Crystal record: Ag2PtF6 (R-3)

The starting structure is a calculated one, made by putting other elements into a structure from the Materials Project or the Crystallography Open Database and relaxing it with the learned potential PET-OMat.

We optimised the atoms and lattice with plane-wave r2SCAN in our DFT code, keeping the symmetry. For comparison we relaxed it with the hybrid HSE06 (VASP), PBEsol (our DFT code) and the machine-learned potential PET-MAD-S 1.6.

Computing times, on virtual CPUs of a shared AMD EPYC server
Method | k-points | One run
r2SCAN (our DFT code) | 5×5×5 | 22 s on 1 CPU
PBEsol (our DFT code) | 5×5×5 | 15 s on 1 CPU
r2SCAN+SOC (our DFT code) | 5×5×5 | 41 s on 1 CPU
DD-r2SCANH (our DFT code) | 3×3×3 | 52 s on 1 CPU
HSE06 (VASP) | 3×3×3 | not given
PET-MAD-S 1.6 | n/a | under 1 s on 1 CPU
One run is the wall time to compute the 9-atom cell from scratch, at fixed geometry with those k-points, plus any analysis of its bands, orbitals and charges, which differs between methods. One run of DD-r2SCANH (our DFT code) leaves out the run for its permittivity. Semilocal runs correct the energies, forces and stresses of HSE06 (VASP) for a coarse k-mesh, and a single run's time leaves them out.

Spin-orbit coupling is left out of the properties listed below, though the crystal holds Pt. The HSE06 k-mesh is coarse, which can put its gap about 0.05 eV off.

Trigonal, R-3 (No. 148, hexagonal axes), with a = 6.053 Å, c = 12.073 Å
F 18f (0.2506, 0.2916, 0.0850)
Ag 6c (0, 0, 0.2836)
Pt 3a (0, 0, 0)

Pt has 6 F at 1.95 Å.

At 0 K, r2SCAN finds no imaginary vibration at the zone centre, though HSE06 finds a vibration that is very soft or unstable.

Property | r2SCAN | HSE06 | PBEsol | PET-MAD-S 1.6
Band gap (eV) | 2.69 | 4.38 | 2.15 | n/a
Formation energy (eV/atom) | −1.441 | −1.378 | −1.184 | −1.456
Volume per atom (Å³) | 14.19 | 16.05 | 14.46 | 14.30
Mean static permittivity | 6.4 | n/a | 7.3 | n/a
Bulk modulus (GPa) | n/a | n/a | 22 | 30
Harmonic-mean electron mass (m_e) | n/a | 0.592 | 0.564 | n/a

In r2SCAN the valence edge is mainly Ag d and F p. The hybrid DD-r2SCANH in our DFT code disagrees on the band gap, giving 6.21 eV. Local-orbital LDA in the program SIESTA disagrees on the volume per atom, giving 12.72 Å³. The hybrid HSE06 in our DFT code has no result, as it relaxes the parent to another structure.